Trigonal Rh7Au2 from first principles

This crystal was modelled from Pd7Au2 (P-31m) by replacing Pd by Rh.

How was it computed?
Structure relaxed by PBEsol in the program VASP. Also run on that structure: the hybrid HSE06 (our DFT code). Relaxed separately: the machine-learned potential SevenNet-l3i5 and r2SCAN (GPAW).

Computing times, on virtual CPUs of a shared AMD EPYC server
Method | k-points | One run
PBEsol (VASP) | 8×8×5 | not given
r2SCAN (GPAW) | 8×8×5 | not given
rMS-RPBEl (VASP) | 8×8×5 | not given
HSE06 (our DFT code) | 8×8×5 | 46 s on 8 CPUs
HSE12s (our DFT code) | 8×8×5 | 56 s on 8 CPUs
RPA@r2SCAN (VASP) | n/a | not given
SevenNet-l3i5 | n/a | under 1 s on 1 CPU
PBEsol+DMFT (w2dynamics) | 10×10×6 | not given
One run is the wall time to compute the 9-atom cell from scratch, at fixed geometry with those k-points, plus any analysis of its bands, orbitals and charges, which differs between methods. The RPA's time for a cell covers about twenty starts of its program, on the primitive cell and several k-meshes, which count as one run. DMFT's k-points and times are for primitive cells, which can have fewer atoms, and one run covers its bands and all the iterations of its loop.

HSE06 tends to make a metal's bands too wide and its moments too large, so a GGA is often nearer to measurement. The density of states is a broadened average over interpolated bands, and can be 20% or more from the value at the Fermi level itself.

What does the calculation predict?
Property | Method and value
Formation energy (eV/atom) | PBEsol gives 0.137, SevenNet-l3i5 gives 0.096, r2SCAN gives 0.145
Volume per atom (Å³) | PBEsol gives 14.27, SevenNet-l3i5 gives 15.15, r2SCAN gives 14.83
Bulk modulus (GPa) | SevenNet-l3i5 gives 217
Density of states at E_F (states/eV per atom) | PBEsol gives 1.69, HSE06 gives 0.92, r2SCAN gives 1.68
Highest phonon at Γ (cm⁻¹) | SevenNet-l3i5 gives 200

It has no band gap in PBEsol, and the states at the Fermi level are mainly Rh d. It has none in HSE06 or HSE12s either. Dynamical mean-field theory (PBEsol+DMFT in w2dynamics; U = 4.5 eV and J = 0.67 eV on Rh d) describes the paramagnet at 600 K. Such results depend on U and J. The paramagnet is a Fermi liquid. It has a mass enhancement of 1.3 and no large unscreened d moment.

What is known of its stability?
At 0 K, PBEsol in our DFT code finds no imaginary vibration at the zone centre. In PBEsol it is unstable against its elements. The RPA's numerical error is about 5 meV per atom in a crystal with a clear gap and 15 in one without, or at times three times that, so it doesn't resolve smaller differences. In RPA@r2SCAN (VASP), at the PBEsol geometry and so with some strain energy, this crystal's formation energy from the elements is 0.117 eV/atom.

Where are the atoms?
The crystal is trigonal (P-31m). Its primitive cell in POSCAR format:
Rh7Au2
1.0
4.7206 0 0
-2.3603 4.0882 0
0 0 6.655
Rh Au
7 2
Direct
0 0 0
0.3276 0 0.3415
0.6724 0 0.6585
0 0.3276 0.3415
0 0.6724 0.6585
0.6724 0.6724 0.3415
0.3276 0.3276 0.6585
0.3333 0.6667 0
0.6667 0.3333 0